Relaxed structures: GaGeN2

In GaGeN2, every Ga atom was replaced by Al or Tl. Each began in the structure of GaGeN2, and the atoms and the lattice relaxed within its symmetry.

AlGeN2 (P63/mmc), held on the lattice of GaGeN2, relaxed in PBEsol (VASP):
{"group": "P6_3/mmc", "cell": {"a": 3.114, "c": 11.242}, "sites": [["Al", "2a", 0, 0, 0], ["Ge", "2d", "1/3", "2/3", 0.75], ["N", "4f", "1/3", "2/3", 0.5889]]}
